SnGe2C3 (Cm)

SnGe2C3 was modelled from SnSi2C3 (Imm2; itself made from SiC by substitution) by replacing Si by Ge, then rearranging the Ge and Sn atoms into a pattern of space group Cm.

Method
Our DFT code relaxed the cell in PBEsol, with our DFT code's soft PAW datasets, plane waves to 420 eV, Gaussian smearing of 0.02 eV. That geometry also served for the hybrid HSE06@PBE (GPAW). A copy was also relaxed with the machine-learned potential PET-MAD-S 1.6.

Computing times, on virtual CPUs of a shared Intel Xeon (Granite Rapids) server
Method | k-points | One run
PBEsol (our DFT code) | 5×5×5 | not given
GLLB-SC (GPAW) | 5×5×5 | 3 min on 2 CPUs
HSE06@PBE (GPAW) | 3×3×3 | 2.6 min on 2 CPUs
PET-MAD-S 1.6 | n/a | under 1 s on 1 CPU
One run is the wall time to compute the 12-atom cell from scratch, at fixed geometry with those k-points, plus any analysis of its bands, orbitals and charges, which differs between methods.

The HSE06@PBE k-mesh misses a band edge, which was reached by a step of 0.49 eV along the PBEsol bands. The formation energy's elemental references include diamond-cubic C.

Structure
The crystal is monoclinic (Cm). Its primitive cell in POSCAR format:
SnGe2C3
1.0
1.6714 5.0133 2.3618
-1.6714 5.0133 -2.3618
-3.3438 0 4.7243
C Ge Sn
6 4 2
Direct
0.9991 0.0009 0.0056
0.5151 0.4849 0.511
0.3375 0.3265 0.9796
0.8313 0.8576 0.5132
0.1424 0.1687 0.5132
0.6735 0.6625 0.9796
0.7107 0.9617 0.8727
0.0383 0.2893 0.8727
0.3776 0.6224 0.8722
0.874 0.126 0.3798
0.2077 0.4571 0.3751
0.5429 0.7923 0.3751

Stability
At 0 K, PBEsol finds no imaginary vibration at the zone centre. In PBEsol another ordering, of space group Cc, lies 22 meV/atom lower.

Properties
Method | Band gap (eV) | Formation energy (eV/atom) | Volume per atom (Å³) | Bulk modulus (GPa)
PBEsol | 1.30 | 0.548 | 13.20 | 164
HSE06@PBE | 2.17 | n/a | n/a | n/a
PET-MAD-S 1.6 | n/a | 0.529 | 13.31 | 163

In PBEsol the gap is indirect; the valence edge is mainly C p.